Relaxed structures: YCu5

In YCu5, every Y atom was replaced by Ca, La or Gd. Each began in the structure of YCu5, and the atoms and the lattice relaxed within its symmetry.

GdCu5 (P6/mmm), spin-polarized, relaxed in PBEsol:
{"group": "P6/mmm", "cell": {"a": 4.982, "c": 4.018}, "sites": [["Cu", "2c", "1/3", "2/3", 0], ["Cu", "3g", 0, 0.5, 0.5], ["Gd", "1a", 0, 0, 0]]}
